Relaxed structures: Zr3VIn2C2

In Zr3VIn2C2, one C atom in 8 (next to 3 V and 3 Zr) was replaced by B or P. All runs used one cell of 32 atoms, in which the atoms and the lattice relaxed.

Zr3VIn2C2 (P3m1), relaxed in r2SCAN+D3(BJ)-ATM:
{"group": "P3m1", "cell": {"a": 3.28, "c": 14.558}, "sites": [["C", "1c", "2/3", "1/3", 0.0863], ["C", "1c", "2/3", "1/3", 0.5657], ["In", "1a", 0, 0, 0.3053], ["In", "1b", "1/3", "2/3", 0.8256], ["V", "1b", "1/3", "2/3", 0.1505], ["Zr", "1a", 0, 0, 0.6516], ["Zr", "1a", 0, 0, 0.9997], ["Zr", "1b", "1/3", "2/3", 0.4788]]}

B substituting for C (next to 3 V and 3 Zr) in Zr3VIn2C2 (P3m1), 1 in 8, spin-polarized, relaxed in r2SCAN:
{"group": "P3m1", "cell": {"a": 6.603, "c": 14.642}, "sites": [["B", "1a", 0, 0, 0.908], ["C", "1a", 0, 0, 0.4342], ["C", "3d", 0.5001, 0.0001, 0.4343], ["C", "3d", 0.5037, 0.0075, 0.9148], ["In", "1b", "1/3", "2/3", 0.1755], ["In", "1c", "2/3", "1/3", 0.6922], ["In", "3d", 0.1663, 0.3326, 0.6943], ["In", "3d", 0.3316, 0.1658, 0.1754], ["V", "1b", "1/3", "2/3", 0.8496], ["V", "3d", 0.3501, 0.1751, 0.8485], ["Zr", "1b", "1/3", "2/3", 0.5203], ["Zr", "1c", "2/3", "1/3", 0.0045], ["Zr", "1c", "2/3", "1/3", 0.349], ["Zr", "3d", 0.1666, 0.3332, 0.3491], ["Zr", "3d", 0.1685, 0.337, 0.0006], ["Zr", "3d", 0.3332, 0.1666, 0.5207]]}

B substituting for C (next to 3 V and 3 Zr) in Zr3VIn2C2 (P3m1), 1 in 8, spin-polarized, relaxed in PBEsol:
{"group": "P3m1", "cell": {"a": 6.532, "c": 14.54}, "sites": [["B", "1a", 0, 0, 0.909], ["C", "1a", 0, 0, 0.4345], ["C", "3d", 0.5, 0.0001, 0.4345], ["C", "3d", 0.5006, 0.0012, 0.9143], ["In", "1b", "1/3", "2/3", 0.176], ["In", "1c", "2/3", "1/3", 0.6918], ["In", "3d", 0.1664, 0.3329, 0.6944], ["In", "3d", 0.3332, 0.1666, 0.1752], ["V", "1b", "1/3", "2/3", 0.8496], ["V", "3d", 0.347, 0.1735, 0.8479], ["Zr", "1b", "1/3", "2/3", 0.5206], ["Zr", "1c", "2/3", "1/3", 0.0021], ["Zr", "1c", "2/3", "1/3", 0.349], ["Zr", "3d", 0.1666, 0.3332, 0.349], ["Zr", "3d", 0.1685, 0.3369, 0.0015], ["Zr", "3d", 0.3331, 0.1666, 0.5209]]}

B substituting for C (next to 3 V and 3 Zr) in Zr3VIn2C2 (P3m1), 1 in 8, spin-polarized, relaxed in r2SCAN+D3(BJ)-ATM:
{"group": "P3m1", "cell": {"a": 6.581, "c": 14.593}, "sites": [["B", "1a", 0, 0, 0.908], ["C", "1a", 0, 0, 0.4343], ["C", "3d", 0.5001, 0.0001, 0.4344], ["C", "3d", 0.5035, 0.007, 0.9146], ["In", "1b", "1/3", "2/3", 0.1755], ["In", "1c", "2/3", "1/3", 0.6922], ["In", "3d", 0.1663, 0.3327, 0.6943], ["In", "3d", 0.3317, 0.1659, 0.1753], ["V", "1b", "1/3", "2/3", 0.8494], ["V", "3d", 0.3497, 0.1749, 0.8481], ["Zr", "1b", "1/3", "2/3", 0.5207], ["Zr", "1c", "2/3", "1/3", 0.0045], ["Zr", "1c", "2/3", "1/3", 0.3487], ["Zr", "3d", 0.1666, 0.3332, 0.3489], ["Zr", "3d", 0.1684, 0.3369, 0.0009], ["Zr", "3d", 0.3331, 0.1666, 0.521]]}

P substituting for C (next to 3 V and 3 Zr) in Zr3VIn2C2 (P3m1), 1 in 8, spin-polarized, relaxed in r2SCAN:
{"group": "P3m1", "cell": {"a": 6.658, "c": 14.635}, "sites": [["C", "1a", 0, 0, 0.4337], ["C", "3d", 0.5002, 0.0004, 0.4338], ["C", "3d", 0.5033, 0.0066, 0.9193], ["In", "1b", "1/3", "2/3", 0.1767], ["In", "1c", "2/3", "1/3", 0.6861], ["In", "3d", 0.1679, 0.3358, 0.6936], ["In", "3d", 0.3276, 0.1638, 0.177], ["P", "1a", 0, 0, 0.8935], ["V", "1b", "1/3", "2/3", 0.8498], ["V", "3d", 0.3889, 0.1944, 0.8468], ["Zr", "1b", "1/3", "2/3", 0.5194], ["Zr", "1c", "2/3", "1/3", 0.0115], ["Zr", "1c", "2/3", "1/3", 0.3485], ["Zr", "3d", 0.1665, 0.3331, 0.349], ["Zr", "3d", 0.1712, 0.3424, 0.0032], ["Zr", "3d", 0.3323, 0.1662, 0.5197]]}

P substituting for C (next to 3 V and 3 Zr) in Zr3VIn2C2 (P3m1), 1 in 8, spin-polarized, relaxed in PBEsol:
{"group": "P3m1", "cell": {"a": 6.596, "c": 14.506}, "sites": [["C", "1a", 0, 0, 0.4342], ["C", "3d", 0.5001, 0.0002, 0.4343], ["C", "3d", 0.5008, 0.0016, 0.9183], ["In", "1b", "1/3", "2/3", 0.1764], ["In", "1c", "2/3", "1/3", 0.6856], ["In", "3d", 0.1685, 0.337, 0.6948], ["In", "3d", 0.3293, 0.1646, 0.1766], ["P", "1a", 0, 0, 0.8917], ["V", "1b", "1/3", "2/3", 0.852], ["V", "3d", 0.3894, 0.1947, 0.8463], ["Zr", "1b", "1/3", "2/3", 0.5201], ["Zr", "1c", "2/3", "1/3", 0.0095], ["Zr", "1c", "2/3", "1/3", 0.349], ["Zr", "3d", 0.1666, 0.3331, 0.3492], ["Zr", "3d", 0.1703, 0.3406, 0.0026], ["Zr", "3d", 0.3321, 0.166, 0.5203]]}

P substituting for C (next to 3 V and 3 Zr) in Zr3VIn2C2 (P3m1), 1 in 8, spin-polarized, relaxed in r2SCAN+D3(BJ)-ATM:
{"group": "P3m1", "cell": {"a": 6.636, "c": 14.586}, "sites": [["C", "1a", 0, 0, 0.4338], ["C", "3d", 0.5002, 0.0004, 0.4339], ["C", "3d", 0.5031, 0.0061, 0.919], ["In", "1b", "1/3", "2/3", 0.1767], ["In", "1c", "2/3", "1/3", 0.686], ["In", "3d", 0.1678, 0.3356, 0.6937], ["In", "3d", 0.3279, 0.164, 0.1769], ["P", "1a", 0, 0, 0.8933], ["V", "1b", "1/3", "2/3", 0.8496], ["V", "3d", 0.3884, 0.1942, 0.8464], ["Zr", "1b", "1/3", "2/3", 0.5199], ["Zr", "1c", "2/3", "1/3", 0.0114], ["Zr", "1c", "2/3", "1/3", 0.3484], ["Zr", "3d", 0.1666, 0.3331, 0.3488], ["Zr", "3d", 0.171, 0.3421, 0.0034], ["Zr", "3d", 0.3322, 0.1661, 0.5201]]}
